Relaxed structures: InScN2

Films of InScN2 with (010) faces were cut to different thicknesses. Each has the bulk's composition, and bare surfaces. Indices refer to the conventional cell of the ordered crystal (Pmc21). On the hexagonal axes of the simpler crystal in which Sc and In aren't told apart, (010) is of the type {10-10}. The in-plane lattice was held at the bulk's, and all atoms relaxed.

The (010) surface of InScN2 (Pmc21), 6.1 Å film, relaxed in r2SCAN (VASP):
8
Lattice="5.5107 0 0 0 3.5536 0 0 0 17.0297" pbc="T T F"
N 4.856 1.777 6.538
In 2.832 1.777 6.809
Sc 5.445 0 7.338
N 2.021 0 7.58
N 4.776 0 9.45
Sc 2.689 0 9.691
In 0.077 1.777 10.221
N 2.101 1.777 10.492

The (010) surface of InScN2 (Pmc21), 12.2 Å film, relaxed in r2SCAN (VASP):
16
Lattice="5.5107 0 0 0 3.5536 0 0 0 23.1305" pbc="T T F"
N 4.879 1.777 6.529
In 2.853 1.777 6.724
Sc 5.445 0 7.383
N 2.046 0 7.538
N 4.797 0 9.454
Sc 2.707 0 9.584
N 2.132 1.777 10.533
In 5.45 1.777 10.493
In 2.695 1.777 12.638
N 4.887 1.777 12.597
Sc 5.462 0 13.547
N 2.042 0 13.676
N 4.801 0 15.592
Sc 2.69 0 15.748
In 0.097 1.777 16.407
N 2.124 1.777 16.602

The (010) surface of InScN2 (Pmc21), 18.3 Å film, relaxed in r2SCAN (VASP):
24
Lattice="5.5107 0 0 0 3.5536 0 0 0 29.2312" pbc="T T F"
N 4.882 1.777 6.516
In 2.855 1.777 6.704
Sc 5.447 0 7.372
N 2.049 0 7.519
N 4.802 0 9.441
Sc 2.712 0 9.562
N 2.136 1.777 10.513
In 5.452 1.777 10.486
In 2.713 1.777 12.603
N 4.896 1.777 12.586
Sc 5.46 0 13.566
N 2.059 0 13.658
N 4.814 0 15.573
Sc 2.705 0 15.665
N 2.141 1.777 16.645
In 5.469 1.777 16.628
In 2.697 1.777 18.745
N 4.891 1.777 18.718
Sc 5.467 0 19.669
N 2.046 0 19.79
N 4.805 0 21.712
Sc 2.691 0 21.859
In 0.1 1.777 22.528
N 2.126 1.777 22.715
